Relaxed structures: In2AgAu3Sn3

In In2AgAu3Sn3, every Ag atom was replaced by Co or Pd. Each began in the structure of In2AgAu3Sn3, and the atoms and the lattice relaxed within its symmetry.

In2CoAu3Sn3 (P3m1), spin-polarized, not the ground state, unstable to distortion according to a learned potential, relaxed in PBEsol:
{"group": "P3m1", "cell": {"a": 4.532, "c": 11.293}, "sites": [["Au", "1a", 0, 0, 0.6542], ["Au", "1b", "1/3", "2/3", 0.0069], ["Au", "1c", "2/3", "1/3", 0.3312], ["Co", "1a", 0, 0, 0.418], ["In", "1b", "1/3", "2/3", 0.7473], ["In", "1c", "2/3", "1/3", 0.0878], ["Sn", "1a", 0, 0, 0.912], ["Sn", "1b", "1/3", "2/3", 0.2786], ["Sn", "1c", "2/3", "1/3", 0.564]]}

In2CoAu3Sn3 (P3m1), spin-polarized, not the ground state, unstable to distortion according to a learned potential, relaxed in r2SCAN+rVV10:
{"group": "P3m1", "cell": {"a": 4.573, "c": 11.197}, "sites": [["Au", "1a", 0, 0, 0.6549], ["Au", "1b", "1/3", "2/3", 0.0067], ["Au", "1c", "2/3", "1/3", 0.3362], ["Co", "1a", 0, 0, 0.4094], ["In", "1b", "1/3", "2/3", 0.7477], ["In", "1c", "2/3", "1/3", 0.0875], ["Sn", "1a", 0, 0, 0.9146], ["Sn", "1b", "1/3", "2/3", 0.2703], ["Sn", "1c", "2/3", "1/3", 0.5727]]}

In2CoAu3Sn3 (P3m1), spin-polarized, not the ground state, unstable to distortion according to a learned potential, relaxed in HSE06:
{"group": "P3m1", "cell": {"a": 4.621, "c": 11.278}, "sites": [["Au", "1a", 0, 0, 0.6536], ["Au", "1b", "1/3", "2/3", 0.0059], ["Au", "1c", "2/3", "1/3", 0.3373], ["Co", "1a", 0, 0, 0.4118], ["In", "1b", "1/3", "2/3", 0.7477], ["In", "1c", "2/3", "1/3", 0.0876], ["Sn", "1a", 0, 0, 0.9141], ["Sn", "1b", "1/3", "2/3", 0.266], ["Sn", "1c", "2/3", "1/3", 0.5761]]}

In2PdAu3Sn3 (P3m1), unstable to distortion according to a learned potential, relaxed in PBEsol:
{"group": "P3m1", "cell": {"a": 4.569, "c": 11.354}, "sites": [["Au", "1a", 0, 0, 0.6658], ["Au", "1b", "1/3", "2/3", 0.0042], ["Au", "1c", "2/3", "1/3", 0.3239], ["In", "1b", "1/3", "2/3", 0.7454], ["In", "1c", "2/3", "1/3", 0.0843], ["Pd", "1a", 0, 0, 0.4224], ["Sn", "1a", 0, 0, 0.9151], ["Sn", "1b", "1/3", "2/3", 0.2789], ["Sn", "1c", "2/3", "1/3", 0.5601]]}

In2PdAu3Sn3 (P3m1), unstable to distortion according to a learned potential, relaxed in r2SCAN+rVV10:
{"group": "P3m1", "cell": {"a": 4.571, "c": 11.346}, "sites": [["Au", "1a", 0, 0, 0.667], ["Au", "1b", "1/3", "2/3", 0.0043], ["Au", "1c", "2/3", "1/3", 0.3236], ["In", "1b", "1/3", "2/3", 0.746], ["In", "1c", "2/3", "1/3", 0.0839], ["Pd", "1a", 0, 0, 0.4229], ["Sn", "1a", 0, 0, 0.9155], ["Sn", "1b", "1/3", "2/3", 0.2762], ["Sn", "1c", "2/3", "1/3", 0.5605]]}

In2PdAu3Sn3 (P3m1), unstable to distortion according to a learned potential, relaxed in HSE06:
{"group": "P3m1", "cell": {"a": 4.605, "c": 11.427}, "sites": [["Au", "1a", 0, 0, 0.6681], ["Au", "1b", "1/3", "2/3", 0.0024], ["Au", "1c", "2/3", "1/3", 0.3221], ["In", "1b", "1/3", "2/3", 0.7437], ["In", "1c", "2/3", "1/3", 0.0834], ["Pd", "1a", 0, 0, 0.424], ["Sn", "1a", 0, 0, 0.9163], ["Sn", "1b", "1/3", "2/3", 0.2816], ["Sn", "1c", "2/3", "1/3", 0.5585]]}

In2CoAu3Sn3 (P3m1), held on the lattice of In2AgAu3Sn3, spin-polarized, relaxed in PBEsol:
{"group": "P3m1", "cell": {"a": 4.639, "c": 11.177}, "sites": [["Au", "1a", 0, 0, 0.6523], ["Au", "1b", "1/3", "2/3", 0.0083], ["Au", "1c", "2/3", "1/3", 0.3325], ["Co", "1a", 0, 0, 0.4123], ["In", "1b", "1/3", "2/3", 0.7462], ["In", "1c", "2/3", "1/3", 0.0847], ["Sn", "1a", 0, 0, 0.9138], ["Sn", "1b", "1/3", "2/3", 0.2804], ["Sn", "1c", "2/3", "1/3", 0.5695]]}

In2CoAu3Sn3 (P3m1), held on the lattice of In2AgAu3Sn3, spin-polarized, relaxed in r2SCAN+rVV10:
{"group": "P3m1", "cell": {"a": 4.641, "c": 11.194}, "sites": [["Au", "1a", 0, 0, 0.6542], ["Au", "1b", "1/3", "2/3", 0.0073], ["Au", "1c", "2/3", "1/3", 0.3361], ["Co", "1a", 0, 0, 0.4076], ["In", "1b", "1/3", "2/3", 0.7468], ["In", "1c", "2/3", "1/3", 0.0858], ["Sn", "1a", 0, 0, 0.9158], ["Sn", "1b", "1/3", "2/3", 0.272], ["Sn", "1c", "2/3", "1/3", 0.5744]]}

In2CoAu3Sn3 (P3m1), held on the lattice of In2AgAu3Sn3, spin-polarized, relaxed in HSE06:
{"group": "P3m1", "cell": {"a": 4.676, "c": 11.266}, "sites": [["Au", "1a", 0, 0, 0.6534], ["Au", "1b", "1/3", "2/3", 0.0063], ["Au", "1c", "2/3", "1/3", 0.337], ["Co", "1a", 0, 0, 0.4108], ["In", "1b", "1/3", "2/3", 0.747], ["In", "1c", "2/3", "1/3", 0.0864], ["Sn", "1a", 0, 0, 0.915], ["Sn", "1b", "1/3", "2/3", 0.2669], ["Sn", "1c", "2/3", "1/3", 0.577]]}
